Computed properties of Ta2AgAl (Pmmm)

Ta2AgAl was derived from Ta2CuAl (Pmmm; itself made from TiAl by substitution) by replacing Cu by Ag.

How was it computed?
Structure relaxed by PBEsol in the program VASP. Relaxed separately: the machine-learned potential PET-OMat-S.

Computing times, on virtual CPUs of a shared server
Method | k-points | One run
PBEsol (VASP) | 14×10×7 | 1.9 min on 1 CPU
PET-OMat-S | n/a | under 1 s on 1 CPU
One run is the wall time to compute the 4-atom cell from scratch, at fixed geometry with those k-points, plus any analysis of its bands, orbitals and charges, which differs between methods.

The density of states is a broadened average over interpolated bands, and can be 20% or more from the value at the Fermi level itself. In a related crystal, the mean Fermi velocity still moved on a denser k-mesh. The Fermi velocity is from interpolated bands, which at times puts it 10 to 20% too low.

Where are the atoms?
The crystal is orthorhombic (Pmmm). Its primitive cell in JSON:
{"lattice_angstrom": [[2.8419, 0.0, 0.0], [0.0, 4.2389, 0.0], [0.0, 0.0, 5.5281]], "species": ["Al", "Ag", "Ta", "Ta"], "fractional": [[0.0, 0.0, 0.0], [0.0, 0.0, 0.5], [0.5, 0.5, 0.2435], [0.5, 0.5, 0.7565]]}

What is known of its stability?
At 0 K, PET-OMat-S finds almost no stiffness against one strain. In PBEsol it is unstable against its elements.

What does the calculation predict?
Property | Method and value
Formation energy (eV/atom) | PBEsol gives 0.023, PET-OMat-S gives 0.035
Volume per atom (Å³) | PBEsol gives 16.65, PET-OMat-S gives 17.26
Density of states at E_F (states/eV per atom) | PBEsol gives 0.63
Mean Fermi velocity (10⁵ m/s) | PBEsol gives 3.7

It has no band gap in PBEsol, and the states at the Fermi level are mainly Ta d. The force field EAM has no result, as it relaxes the crystal to another structure.